Crystal record: PdAgCuSb (P3m1)

This crystal was built from PdAgCuIn (P3m1; itself made from Ag3In by substitution) by replacing In by Sb.

How was it computed?
PBEsol: plane-wave DFT (VASP), gave the structure
PET-OMAD-S: machine-learned potential, relaxed for itself

Computing times, on virtual CPUs of a shared server
Method | k-points | One run
PBEsol (VASP) | 14×14×5 | 82 s on 1 CPU
LAK (VASP) | 14×14×5 | 5.6 min on 2 CPUs
PET-OMAD-S | n/a | under 1 s on 1 CPU
One run is the wall time to compute the 4-atom cell from scratch, at fixed geometry with those k-points, plus any analysis of its bands, orbitals and charges, which differs between methods.

A machine-learned potential finds that this structure, once disturbed, distorts and gains at least 140 meV per atom. The plasma energy is the unscreened one, from the bands' slopes on the Fermi surface, which was sampled on a fine grid of its own, and not on the k-mesh. It is not the plasmon's energy, which is shifted by transitions between bands. Among metals that have been measured, Drude fits to optical data mostly come within 10% of such values for simple and noble metals. They are up to about 40% lower for transition metals and their compounds, and lower still for strongly correlated ones. The mean over directions is a root mean square. The product ρλ of resistivity and mean free path follows from the Fermi surface alone, which was sampled on a fine grid of its own, and not on the k-mesh. It assumes one mean free path λ for all electrons, and gives neither ρ nor λ by itself. The smaller it is, the less resistivity a thin film's or wire's surfaces add. As a guide to real films it is rough: among metals that have been measured, fits to resistivity against thickness match it for some, and are larger for most, at times tenfold. The mean over directions is a harmonic one.

What does the calculation predict?
Property | Method and value
Formation energy (eV/atom) | PBEsol gives 0.103, PET-OMAD-S gives 0.112
Volume per atom (Å³) | PBEsol gives 17.18, PET-OMAD-S gives 17.35
Drude plasma energy (mean over directions), in eV | PBEsol gives 6.72
Resistivity times mean free path, ρλ (mean over directions), in 10⁻¹⁶ Ω m² | PBEsol gives 9.9

It has no band gap in PBEsol.

What is known of its stability?
At 0 K, PBEsol finds no imaginary vibration at the zone centre, though PET-OMAD-S finds it unstable, with imaginary vibration in a supercell of 64 atoms (down to 57i cm⁻¹). In PBEsol it is unstable against its elements.

Where are the atoms?
data_PdAgCuSb
_symmetry_space_group_name_H-M 'P3m1'
_symmetry_Int_Tables_number 156
_cell_length_a 3.125
_cell_length_b 3.125
_cell_length_c 8.122
_cell_angle_alpha 90
_cell_angle_beta 90
_cell_angle_gamma 120
loop_
_atom_site_label
_atom_site_fract_x
_atom_site_fract_y
_atom_site_fract_z
Cu1 0.3333 0.6667 0.2546
Pd1 0.3333 0.6667 0.7533
Ag1 0 0 0.4899
Sb1 0 0 0.0023